Computed properties of Ba4AsS3 (Pm-3m)

This crystal was derived from Ba4AsSe3 (Pm-3m) by replacing Se by S.

Structure relaxed by r2SCAN in the program VASP. Relaxed separately: PBEsol (VASP), the machine-learned potential PET-MAD-S 1.6 and rMS-RPBEl (VASP).

Computing times, on virtual CPUs of a shared Intel Xeon server
Method | k-points | One run
r2SCAN (VASP) | 5×5×5 | not given
r2SCAN (GPAW) | 5×5×5 | 92 s on 2 CPUs
PBEsol (VASP) | 5×5×5 | not given
MS2 (GPAW) | 5×5×5 | 6 min on 4 CPUs
rMS-RPBEl (VASP) | 5×5×5 | not given
PET-MAD-S 1.6 | n/a | under 1 s on 1 CPU
One run is the wall time to compute the 8-atom cell from scratch, at fixed geometry with those k-points, plus any analysis of its bands, orbitals and charges, which differs between methods.

The formation energy's elemental references include the S8 molecule. rMS-RPBEl is a regularised meta-GGA “made simple”, meant for molecules on metals. The density of states is a broadened average over interpolated bands, and can be 20% or more from the value at the Fermi level itself.

Property | r2SCAN | PBEsol | PET-MAD-S 1.6 | rMS-RPBEl
Formation energy (eV/atom) | −2.035 | −1.772 | −2.071 | −1.774
Volume per atom (Å³) | 34.06 | 32.56 | 34.11 | 34.99
Bulk modulus (GPa) | 41 | 43 | 40 | n/a
Density of states at E_F (states/eV per atom) | 0.52 | 0.49 | n/a | 0.55
Shear modulus (GPa) | 21 | 21 | 25 | n/a
Debye temperature from elasticity (K) | 224 | 222 | 242 | n/a
Highest phonon at Γ (cm⁻¹) | n/a | n/a | 175 | n/a

It has no band gap in r2SCAN, and the states at the Fermi level are mainly As p. The hybrid HSE06 in the program VASP has no result, as it failed a test of convergence.

At 0 K, local-orbital PBEsol in the program SIESTA finds no imaginary vibration at the zone centre.

The crystal is cubic (Pm-3m). Its primitive cell in fractional coordinates:
a, b, c = 6.483, 6.483, 6.483 Å; α, β, γ = 90°, 90°, 90°
As 0.5 0.5 0.5
S 0.5 0 0
S 0 0.5 0
S 0 0 0.5
Ba 0 0 0
Ba 0 0.5 0.5
Ba 0.5 0 0.5
Ba 0.5 0.5 0